Relaxed structures: Mn5Fe

Biaxial strain was applied to Mn5Fe in the (100) plane. Positive strain is tensile. Indices refer to the conventional cell of the ordered crystal (Cm). On the hexagonal axes of the simpler crystal in which Mn and Fe aren't told apart, (100) is of the type {10-12}. The atoms and the rest of the lattice relaxed, so that the only stress is the imposed one.

Mn5Fe (Cm), relaxed in PBEsol:
{"group": "Cm", "cell": {"a": 8.937, "b": 2.445, "c": 5.793, "beta": 104.37}, "sites": [["Fe", "2a", 0.2215, 0.5, 0.9448], ["Mn", "2a", 0.0564, 0, 0.6142], ["Mn", "2a", 0.1662, 0.5, 0.3325], ["Mn", "2a", 0.3301, 0, 0.6688], ["Mn", "2a", 0.3868, 0, 0.2791], ["Mn", "2a", 0.5, 0.5, 0.9997]]}

Mn5Fe (Cm), relaxed in HSE06:
{"group": "Cm", "cell": {"a": 8.97, "b": 2.447, "c": 5.739, "beta": 105.14}, "sites": [["Fe", "2a", 0.2186, 0.5, 0.9453], ["Mn", "2a", 0.0074, 0, 0.997], ["Mn", "2a", 0.0483, 0, 0.6199], ["Mn", "2a", 0.1722, 0.5, 0.3298], ["Mn", "2a", 0.3378, 0, 0.6651], ["Mn", "2a", 0.3766, 0, 0.2821]]}

Mn5Fe (Cm), -1.6% biaxial strain in the (100) plane, relaxed in r2SCAN:
{"group": "Cm", "cell": {"a": 9.071, "b": 2.41, "c": 5.719, "beta": 103.89}, "sites": [["Fe", "2a", 0.2231, 0.5, 0.946], ["Mn", "2a", 0.0579, 0, 0.6165], ["Mn", "2a", 0.1645, 0.5, 0.3312], ["Mn", "2a", 0.3287, 0, 0.6674], ["Mn", "2a", 0.3872, 0, 0.2802], ["Mn", "2a", 0.4995, 0.5, 0.9979]]}

Mn5Fe (Cm), -1.6% biaxial strain in the (100) plane, relaxed in PBEsol:
{"group": "Cm", "cell": {"a": 9.03, "b": 2.406, "c": 5.7, "beta": 103.84}, "sites": [["Fe", "2a", 0.2222, 0.5, 0.9456], ["Mn", "2a", 0.057, 0, 0.6154], ["Mn", "2a", 0.1654, 0.5, 0.3319], ["Mn", "2a", 0.3296, 0, 0.6679], ["Mn", "2a", 0.3873, 0, 0.2798], ["Mn", "2a", 0.4995, 0.5, 0.9987]]}

Mn5Fe (Cm), -1.6% biaxial strain in the (100) plane, relaxed in HSE06 (doubtful: the cells may differ in a second way, such as a distortion that only some of them made, so their differences needn't come from the stated change):
{"group": "Cm", "cell": {"a": 9.1, "b": 2.408, "c": 5.644, "beta": 104.29}, "sites": [["Fe", "2a", 0.2272, 0.5, 0.9478], ["Mn", "2a", 0.0649, 0, 0.6122], ["Mn", "2a", 0.1574, 0.5, 0.3349], ["Mn", "2a", 0.3236, 0, 0.6706], ["Mn", "2a", 0.3961, 0, 0.2745], ["Mn", "2a", 0.4918, 0.5, 0.9993]]}

Mn5Fe (Cm), -0.8% biaxial strain in the (100) plane, relaxed in r2SCAN:
{"group": "Cm", "cell": {"a": 9.02, "b": 2.43, "c": 5.766, "beta": 104.19}, "sites": [["Fe", "2a", 0.2224, 0.5, 0.9454], ["Mn", "2a", 0.0001, 0, 0.9986], ["Mn", "2a", 0.0572, 0, 0.6156], ["Mn", "2a", 0.1655, 0.5, 0.3318], ["Mn", "2a", 0.3292, 0, 0.6682], ["Mn", "2a", 0.3866, 0, 0.2797]]}

Mn5Fe (Cm), -0.8% biaxial strain in the (100) plane, relaxed in PBEsol:
{"group": "Cm", "cell": {"a": 8.982, "b": 2.426, "c": 5.746, "beta": 104.1}, "sites": [["Fe", "2a", 0.2218, 0.5, 0.9452], ["Mn", "2a", 0.0567, 0, 0.6148], ["Mn", "2a", 0.1658, 0.5, 0.3322], ["Mn", "2a", 0.3299, 0, 0.6684], ["Mn", "2a", 0.387, 0, 0.2794], ["Mn", "2a", 0.4997, 0.5, 0.9992]]}

Mn5Fe (Cm), -0.8% biaxial strain in the (100) plane, relaxed in HSE06:
{"group": "Cm", "cell": {"a": 9.03, "b": 2.427, "c": 5.69, "beta": 104.71}, "sites": [["Fe", "2a", 0.2176, 0.5, 0.9441], ["Mn", "2a", 0.0075, 0, 0.9986], ["Mn", "2a", 0.0481, 0, 0.6183], ["Mn", "2a", 0.1727, 0.5, 0.3314], ["Mn", "2a", 0.339, 0, 0.6665], ["Mn", "2a", 0.3762, 0, 0.2804]]}

Mn5Fe (Cm), +0.8% biaxial strain in the (100) plane, relaxed in r2SCAN:
{"group": "Cm", "cell": {"a": 8.924, "b": 2.469, "c": 5.859, "beta": 104.82}, "sites": [["Fe", "2a", 0.2213, 0.5, 0.9442], ["Mn", "2a", 0.0007, 0, 0.0002], ["Mn", "2a", 0.0563, 0, 0.6136], ["Mn", "2a", 0.167, 0.5, 0.3328], ["Mn", "2a", 0.3297, 0, 0.6698], ["Mn", "2a", 0.386, 0, 0.2786]]}

Mn5Fe (Cm), +0.8% biaxial strain in the (100) plane, relaxed in PBEsol:
{"group": "Cm", "cell": {"a": 8.892, "b": 2.465, "c": 5.839, "beta": 104.65}, "sites": [["Fe", "2a", 0.2211, 0.5, 0.9443], ["Mn", "2a", 0.0002, 0, 0.0004], ["Mn", "2a", 0.056, 0, 0.6135], ["Mn", "2a", 0.1667, 0.5, 0.333], ["Mn", "2a", 0.3303, 0, 0.6694], ["Mn", "2a", 0.3867, 0, 0.2786]]}

Mn5Fe (Cm), +0.8% biaxial strain in the (100) plane, relaxed in HSE06:
{"group": "Cm", "cell": {"a": 8.917, "b": 2.466, "c": 5.783, "beta": 105.48}, "sites": [["Fe", "2a", 0.2195, 0.5, 0.946], ["Mn", "2a", 0.0071, 0, 0.9957], ["Mn", "2a", 0.049, 0, 0.6215], ["Mn", "2a", 0.1716, 0.5, 0.3285], ["Mn", "2a", 0.3368, 0, 0.6636], ["Mn", "2a", 0.3769, 0, 0.2839]]}

Mn5Fe (Cm), +1.6% biaxial strain in the (100) plane, relaxed in r2SCAN (doubtful):
{"group": "Cm", "cell": {"a": 8.876, "b": 2.489, "c": 5.905, "beta": 105.17}, "sites": [["Fe", "2a", 0.2207, 0.5, 0.9433], ["Mn", "2a", 0.0007, 0, 0.0017], ["Mn", "2a", 0.0562, 0, 0.6117], ["Mn", "2a", 0.1677, 0.5, 0.3339], ["Mn", "2a", 0.3296, 0, 0.6714], ["Mn", "2a", 0.3861, 0, 0.2772]]}

Mn5Fe (Cm), +1.6% biaxial strain in the (100) plane, relaxed in PBEsol:
{"group": "Cm", "cell": {"a": 8.847, "b": 2.485, "c": 5.886, "beta": 104.93}, "sites": [["Fe", "2a", 0.2207, 0.5, 0.9437], ["Mn", "2a", 0.0003, 0, 0.0012], ["Mn", "2a", 0.0557, 0, 0.6126], ["Mn", "2a", 0.1672, 0.5, 0.3336], ["Mn", "2a", 0.3304, 0, 0.6703], ["Mn", "2a", 0.3866, 0, 0.2778]]}

Mn5Fe (Cm), +1.6% biaxial strain in the (100) plane, relaxed in HSE06 (doubtful: the cells may differ in a second way, such as a distortion that only some of them made, so their differences needn't come from the stated change):
{"group": "Cm", "cell": {"a": 8.815, "b": 2.486, "c": 5.829, "beta": 106.06}, "sites": [["Fe", "2a", 0.2205, 0.5, 0.9382], ["Mn", "2a", 0.0599, 0, 0.6002], ["Mn", "2a", 0.1632, 0.5, 0.3448], ["Mn", "2a", 0.3281, 0, 0.6816], ["Mn", "2a", 0.3924, 0, 0.2641], ["Mn", "2a", 0.4969, 0.5, 0.0103]]}

Mn5Fe (Cm), +1.6% biaxial strain in the (100) plane, other dimensions held, relaxed in r2SCAN:
{"group": "Cm", "cell": {"a": 8.982, "b": 2.489, "c": 5.905, "beta": 104.73}, "sites": [["Fe", "2a", 0.2213, 0.5, 0.9442], ["Mn", "2a", 0.0008, 0, 0], ["Mn", "2a", 0.0565, 0, 0.6139], ["Mn", "2a", 0.1672, 0.5, 0.3325], ["Mn", "2a", 0.3295, 0, 0.6696], ["Mn", "2a", 0.3857, 0, 0.279]]}

Mn5Fe (Cm), +1.6% biaxial strain in the (100) plane, other dimensions held, relaxed in PBEsol:
{"group": "Cm", "cell": {"a": 8.946, "b": 2.485, "c": 5.886, "beta": 104.58}, "sites": [["Fe", "2a", 0.2211, 0.5, 0.9442], ["Mn", "2a", 0.0002, 0, 0.0004], ["Mn", "2a", 0.0562, 0, 0.6135], ["Mn", "2a", 0.1667, 0.5, 0.3329], ["Mn", "2a", 0.3302, 0, 0.6694], ["Mn", "2a", 0.3866, 0, 0.2787]]}

Mn5Fe (Cm), +1.6% biaxial strain in the (100) plane, other dimensions held, relaxed in HSE06:
{"group": "Cm", "cell": {"a": 8.981, "b": 2.486, "c": 5.828, "beta": 105.32}, "sites": [["Fe", "2a", 0.2192, 0.5, 0.9465], ["Mn", "2a", 0.0072, 0, 0.9952], ["Mn", "2a", 0.0486, 0, 0.622], ["Mn", "2a", 0.172, 0.5, 0.328], ["Mn", "2a", 0.3374, 0, 0.6632], ["Mn", "2a", 0.3766, 0, 0.2843]]}
